Relaxed structures: MoPtNi2

One point defect at a time was put into MoPtNi2: Ni vacancy; Mo vacancy; Pt vacancy. The perfect cell has 32 atoms. Its lattice was held, and the atoms relaxed.

MoPtNi2 (I4/mmm), relaxed in SOGGA (VASP):
{"group": "I4/mmm", "cell": {"a": 3.717, "c": 7.285}, "sites": [["Mo", "2a", 0, 0, 0], ["Ni", "4d", 0, 0.5, 0.25], ["Pt", "2b", 0, 0, 0.5]]}

MoPtNi2 (I4/mmm), relaxed in r2SCAN+rVV10 (our DFT code):
{"group": "I4/mmm", "cell": {"a": 3.735, "c": 7.307}, "sites": [["Mo", "2a", 0, 0, 0], ["Ni", "4d", 0, 0.5, 0.25], ["Pt", "2b", 0, 0, 0.5]]}

A neutral Ni vacancy in MoPtNi2 (I4/mmm), 32-atom cell, relaxed in r2SCAN (our DFT code):
{"group": "I-4m2", "cell": {"a": 7.486, "c": 14.688}, "sites": [["Mo", "8i", 0, 0.25, 0.3754], ["Mo", "8i", 0, 0.2522, 0.8713], ["Ni", "2a", 0, 0, 0], ["Ni", "2b", 0, 0, 0.5], ["Ni", "2c", 0, 0.5, 0.25], ["Ni", "4e", 0, 0, 0.2494], ["Ni", "4f", 0, 0.5, 0.5015], ["Ni", "8g", 0.2479, 0.2479, 0.5], ["Ni", "8h", 0.2461, 0.2539, 0.25], ["Pt", "8i", 0, 0.2498, 0.1232], ["Pt", "8i", 0, 0.2547, 0.6291]]}

A neutral Ni vacancy in MoPtNi2 (I4/mmm), 32-atom cell, relaxed in PBEsol (our DFT code):
{"group": "I-4m2", "cell": {"a": 7.456, "c": 14.622}, "sites": [["Mo", "8i", 0, 0.2498, 0.3754], ["Mo", "8i", 0, 0.252, 0.8714], ["Ni", "2a", 0, 0, 0], ["Ni", "2b", 0, 0, 0.5], ["Ni", "2c", 0, 0.5, 0.25], ["Ni", "4e", 0, 0, 0.2495], ["Ni", "4f", 0, 0.5, 0.5014], ["Ni", "8g", 0.2481, 0.2481, 0.5], ["Ni", "8h", 0.2464, 0.2536, 0.25], ["Pt", "8i", 0, 0.2498, 0.1233], ["Pt", "8i", 0, 0.2547, 0.6289]]}

A neutral Ni vacancy in MoPtNi2 (I4/mmm), 32-atom cell, relaxed in SOGGA (VASP):
{"group": "I-4m2", "cell": {"a": 7.434, "c": 14.57}, "sites": [["Mo", "8i", 0, 0.2499, 0.3754], ["Mo", "8i", 0, 0.2523, 0.8713], ["Ni", "2a", 0, 0, 0], ["Ni", "2b", 0, 0, 0.5], ["Ni", "2c", 0, 0.5, 0.25], ["Ni", "4e", 0, 0, 0.2495], ["Ni", "4f", 0, 0.5, 0.5014], ["Ni", "8g", 0.2483, 0.2483, 0.5], ["Ni", "8h", 0.2462, 0.2538, 0.25], ["Pt", "8i", 0, 0.2497, 0.1234], ["Pt", "8i", 0, 0.2544, 0.6288]]}

A neutral Ni vacancy in MoPtNi2 (I4/mmm), 32-atom cell, relaxed in r2SCAN+rVV10 (our DFT code):
{"group": "I-4m2", "cell": {"a": 7.47, "c": 14.615}, "sites": [["Mo", "8i", 0, 0.25, 0.3755], ["Mo", "8i", 0, 0.2523, 0.8711], ["Ni", "2a", 0, 0, 0], ["Ni", "2b", 0, 0, 0.5], ["Ni", "2c", 0, 0.5, 0.25], ["Ni", "4e", 0, 0, 0.2494], ["Ni", "4f", 0, 0.5, 0.5015], ["Ni", "8g", 0.2478, 0.2478, 0.5], ["Ni", "8h", 0.246, 0.254, 0.25], ["Pt", "8i", 0, 0.2498, 0.1231], ["Pt", "8i", 0, 0.2547, 0.6292]]}

A neutral Mo vacancy in MoPtNi2 (I4/mmm), 32-atom cell, relaxed in r2SCAN (our DFT code):
{"group": "I4/mmm", "cell": {"a": 7.486, "c": 14.688}, "sites": [["Mo", "2b", 0, 0, 0.5], ["Mo", "4c", 0, 0.5, 0], ["Mo", "8f", 0.25, 0.25, 0.25], ["Ni", "16n", 0, 0.2489, 0.3748], ["Ni", "16n", 0, 0.2547, 0.1261], ["Pt", "4d", 0, 0.5, 0.25], ["Pt", "4e", 0, 0, 0.2472], ["Pt", "8h", 0.2453, 0.2453, 0]]}

A neutral Mo vacancy in MoPtNi2 (I4/mmm), 32-atom cell, relaxed in PBEsol (our DFT code):
{"group": "I4/mmm", "cell": {"a": 7.456, "c": 14.622}, "sites": [["Mo", "2b", 0, 0, 0.5], ["Mo", "4c", 0, 0.5, 0], ["Mo", "8f", 0.25, 0.25, 0.25], ["Ni", "16n", 0, 0.2492, 0.3749], ["Ni", "16n", 0, 0.254, 0.1261], ["Pt", "4d", 0, 0.5, 0.25], ["Pt", "4e", 0, 0, 0.2476], ["Pt", "8h", 0.2454, 0.2454, 0]]}

A neutral Mo vacancy in MoPtNi2 (I4/mmm), 32-atom cell, relaxed in SOGGA (VASP):
{"group": "I4/mmm", "cell": {"a": 7.434, "c": 14.57}, "sites": [["Mo", "2b", 0, 0, 0.5], ["Mo", "4c", 0, 0.5, 0], ["Mo", "8f", 0.25, 0.25, 0.25], ["Ni", "16n", 0, 0.2494, 0.3749], ["Ni", "16n", 0, 0.2534, 0.1261], ["Pt", "4d", 0, 0.5, 0.25], ["Pt", "4e", 0, 0, 0.2479], ["Pt", "8h", 0.2453, 0.2453, 0]]}

A neutral Mo vacancy in MoPtNi2 (I4/mmm), 32-atom cell, relaxed in r2SCAN+rVV10 (our DFT code):
{"group": "I4/mmm", "cell": {"a": 7.47, "c": 14.615}, "sites": [["Mo", "2b", 0, 0, 0.5], ["Mo", "4c", 0, 0.5, 0], ["Mo", "8f", 0.25, 0.25, 0.25], ["Ni", "16n", 0, 0.2491, 0.3749], ["Ni", "16n", 0, 0.2539, 0.126], ["Pt", "4d", 0, 0.5, 0.25], ["Pt", "4e", 0, 0, 0.2475], ["Pt", "8h", 0.2449, 0.2449, 0]]}

A neutral Pt vacancy in MoPtNi2 (I4/mmm), 32-atom cell, relaxed in r2SCAN (our DFT code):
{"group": "I4/mmm", "cell": {"a": 7.486, "c": 14.688}, "sites": [["Mo", "4d", 0, 0.5, 0.25], ["Mo", "4e", 0, 0, 0.249], ["Mo", "8h", 0.2435, 0.2435, 0.5], ["Ni", "16n", 0, 0.2387, 0.3784], ["Ni", "16n", 0, 0.2528, 0.125], ["Pt", "2a", 0, 0, 0], ["Pt", "4c", 0, 0.5, 0], ["Pt", "8f", 0.25, 0.25, 0.25]]}

A neutral Pt vacancy in MoPtNi2 (I4/mmm), 32-atom cell, relaxed in PBEsol (our DFT code):
{"group": "I4/mmm", "cell": {"a": 7.456, "c": 14.622}, "sites": [["Mo", "4d", 0, 0.5, 0.25], ["Mo", "4e", 0, 0, 0.2489], ["Mo", "8h", 0.2436, 0.2436, 0.5], ["Ni", "16n", 0, 0.2393, 0.378], ["Ni", "16n", 0, 0.2524, 0.1248], ["Pt", "2a", 0, 0, 0], ["Pt", "4c", 0, 0.5, 0], ["Pt", "8f", 0.25, 0.25, 0.25]]}

A neutral Pt vacancy in MoPtNi2 (I4/mmm), 32-atom cell, relaxed in SOGGA (VASP):
{"group": "I4/mmm", "cell": {"a": 7.434, "c": 14.57}, "sites": [["Mo", "4d", 0, 0.5, 0.25], ["Mo", "4e", 0, 0, 0.2487], ["Mo", "8h", 0.2436, 0.2436, 0.5], ["Ni", "16n", 0, 0.2397, 0.3778], ["Ni", "16n", 0, 0.2523, 0.1247], ["Pt", "2a", 0, 0, 0], ["Pt", "4c", 0, 0.5, 0], ["Pt", "8f", 0.25, 0.25, 0.25]]}

A neutral Pt vacancy in MoPtNi2 (I4/mmm), 32-atom cell, relaxed in r2SCAN+rVV10 (our DFT code):
{"group": "I4/mmm", "cell": {"a": 7.47, "c": 14.615}, "sites": [["Mo", "4d", 0, 0.5, 0.25], ["Mo", "4e", 0, 0, 0.2488], ["Mo", "8h", 0.2432, 0.2432, 0.5], ["Ni", "16n", 0, 0.2385, 0.3783], ["Ni", "16n", 0, 0.2527, 0.1249], ["Pt", "2a", 0, 0, 0], ["Pt", "4c", 0, 0.5, 0], ["Pt", "8f", 0.25, 0.25, 0.25]]}
